Computed properties of Y2Rh2Au (P4/mbm)

The starting structure is a calculated one from the Alexandria database (agm003027477).

Method
The geometry is from r2SCAN (VASP, 450 eV cutoff) under symmetry constraints. Single-point runs followed with the hybrid HSE06 (VASP). Values from PBEsol (VASP) and the machine-learned potential MACE-MPA-0 follow a separate relaxation.

Computing times, on virtual CPUs of a shared AMD EPYC server
Method | k-points | One run
r2SCAN (VASP) | 4×4×8 | 3.7 min on 2 CPUs
PBEsol (VASP) | 4×4×8 | 3.5 min on 1 CPU
OFR2 (VASP) | 4×4×8 | 3.1 min on 2 CPUs
TM (VASP) | 4×4×8 | 29 min on 2 CPUs
HSE06 (VASP) | 4×4×8 | 28 min on 16 CPUs
MACE-MPA-0 | n/a | under 1 s on 1 CPU
One run is the wall time to compute the 10-atom cell from scratch, at fixed geometry with those k-points, plus any analysis of its bands, orbitals and charges, which differs between methods. HSE06 (VASP) takes its exact exchange from every second k-point along each axis.

HSE06 tends to make a metal's bands too wide and its moments too large, so a GGA is often nearer to measurement. The density of states is a broadened average over interpolated bands, and can be 20% or more from the value at the Fermi level itself.

Properties
Property | r2SCAN | HSE06 | PBEsol | MACE-MPA-0
Formation energy (eV/atom) | −0.850 | n/a | −0.761 | −0.780
Volume per atom (Å³) | 20.13 | n/a | 19.55 | 20.57
Bulk modulus (GPa) | n/a | n/a | 123 | 106
Density of states at E_F (states/eV per atom) | 0.55 | 0.40 | 0.57 | n/a
Shear modulus (GPa) | n/a | n/a | 36 | 27
Debye temperature from elasticity (K) | n/a | n/a | 239 | 208
Highest phonon at Γ (cm⁻¹) | n/a | n/a | 211 | 188

It has no band gap in r2SCAN, and the states at the Fermi level are mainly Rh d and Y d. It has none in HSE06 either.

Stability
At 0 K, PBEsol finds no imaginary vibration at the zone centre, though MACE-MPA-0 finds a vibration that is very soft or unstable.

Structure
The crystal is tetragonal (P4/mbm). Its primitive cell in fractional coordinates:
a, b, c = 7.236, 7.236, 3.844 Å; α, β, γ = 90°, 90°, 90°
Y 0.1736 0.6736 0
Y 0.8264 0.3264 0
Y 0.3264 0.1736 0
Y 0.6736 0.8264 0
Rh 0.3682 0.8682 0.5
Rh 0.6318 0.1318 0.5
Rh 0.1318 0.3682 0.5
Rh 0.8682 0.6318 0.5
Au 0 0 0.5
Au 0.5 0.5 0.5